Monoclinic CaYAgS3 from first principles

The starting structure is a calculated one from the Open Quantum Materials Database.

The geometry is from HSE06 (our DFT code, 420 eV cutoff) under symmetry constraints. Single-point runs followed with r2SCAN+SOC (our DFT code). Values from r2SCAN (our DFT code) and the machine-learned potential MACE-MPA-0 follow a separate relaxation.

Computing times, on virtual CPUs of a shared AMD EPYC server
Method | k-points | One run
HSE06 (our DFT code) | 3×6×3 | 70 s on 2 CPUs
r2SCAN (our DFT code) | 3×6×3 | 66 s on 1 CPU
mBEEF (VASP) | 3×6×3 | not given
r2SCAN+SOC (our DFT code) | 3×6×3 | 67 s on 2 CPUs
HISS (our DFT code) | 2×4×2 | 1.7 min on 1 CPU
MACE-MPA-0 | n/a | under 1 s on 1 CPU
One run is the wall time to compute the 12-atom cell from scratch, at fixed geometry with those k-points, plus any analysis of its bands, orbitals and charges, which differs between methods. Semilocal runs correct the energies, forces and stresses of HISS (our DFT code) for a coarse k-mesh, and a single run's time leaves them out.

The formation energy's elemental references include the S8 molecule.

data_CaYAgS3
_symmetry_space_group_name_H-M 'P21/m'
_symmetry_Int_Tables_number 11
_cell_length_a 7.374
_cell_length_b 3.94
_cell_length_c 9.551
_cell_angle_alpha 90
_cell_angle_beta 105.27
_cell_angle_gamma 90
loop_
_atom_site_label
_atom_site_fract_x
_atom_site_fract_y
_atom_site_fract_z
S1 0.0397 0.75 0.3275
S2 0.4326 0.25 0.6406
S3 0.3037 0.25 0.042
Ca1 0.725 0.25 0.1975
Y1 0.2996 0.25 0.3466
Ag1 0.1106 0.75 0.0864

Property | HSE06 | r2SCAN | r2SCAN+SOC | MACE-MPA-0
Band gap (eV) | 1.96 | 1.35 | 1.38 | n/a
Formation energy (eV/atom) | −1.734 | −1.821 | n/a | −1.552
Volume per atom (Å³) | 22.30 | 22.28 | n/a | 22.65
Harmonic-mean electron mass (m_e) | n/a | 0.551 | 0.540 | n/a
Harmonic-mean hole mass (m_e) | n/a | 0.58 | 0.58 | n/a
Highest TO phonon at Γ (cm⁻¹) | n/a | n/a | n/a | 288

In HSE06 the gap is indirect. PBEsol in our DFT code disagrees on the band gap, giving 0.76 eV.

At 0 K, PBEsol in our DFT code finds it unstable against strain.